Trigonal CsBiF4 from first principles

CsBiF4 was built from KBiF4 (R-3m; itself made from SrF2 by substitution) by replacing K by Cs.

How was it computed?
VASP relaxed the cell in r2SCAN, with PBE PAW potentials (F, Cs_sv, Bi_d), a 520 eV cutoff, Gaussian smearing of 0.02 eV. That geometry also served for G0W0@PBE (VASP). A copy was also relaxed with PBEsol (GPAW).

Computing times, on virtual CPUs of a shared Intel Xeon server
Method | k-points | One run
r2SCAN (VASP) | 7×7×7 | not given
PBEsol (GPAW) | 7×7×7 | 3.1 min on 2 CPUs
SCAN (GPAW) | 7×7×7 | 8.8 min on 4 CPUs
HSE06@PBE (GPAW) | 4×4×4 | 7.4 min on 2 CPUs
G0W0@PBE (VASP) | 3×3×3 | not given
One run is the wall time to compute the 6-atom cell from scratch, at fixed geometry with those k-points, plus any analysis of its bands, orbitals and charges, which differs between methods.

A machine-learned potential finds that this structure, once disturbed, distorts and gains at least 5 meV per atom. The G0W0@PBE k-mesh misses a band edge, which was reached by a step of 0.39 eV along the r2SCAN bands. Spin-orbit coupling is left out of the properties listed below, though the crystal holds Bi.

What does the calculation predict?
Property | Method and value
Band gap (eV) | r2SCAN gives 5.18, G0W0@PBE gives 7.08, PBEsol gives 4.55
Formation energy (eV/atom) | r2SCAN gives −2.747, PBEsol gives −2.550
Volume per atom (Å³) | r2SCAN gives 19.80, PBEsol gives 19.52
Harmonic-mean hole mass (m_e) | r2SCAN gives 1.91

In r2SCAN the gap is direct; the valence edge is mainly F p and Bi s; the conduction edge is mainly Bi p and F p.

What is known of its stability?
At 0 K, r2SCAN finds it unstable, with imaginary vibration at the zone centre (down to 31i cm⁻¹), though PBEsol in the program VASP finds no imaginary vibration at the zone centre.

Where are the atoms?
data_CsBiF4
_symmetry_space_group_name_H-M 'R-3m'
_symmetry_Int_Tables_number 166
_cell_length_a 4.194
_cell_length_b 4.194
_cell_length_c 23.4
_cell_angle_alpha 90
_cell_angle_beta 90
_cell_angle_gamma 120
loop_
_atom_site_label
_atom_site_fract_x
_atom_site_fract_y
_atom_site_fract_z
F1 0 0 0.148
F2 0 0 0.4044
Cs1 0 0 0
Bi1 0 0 0.5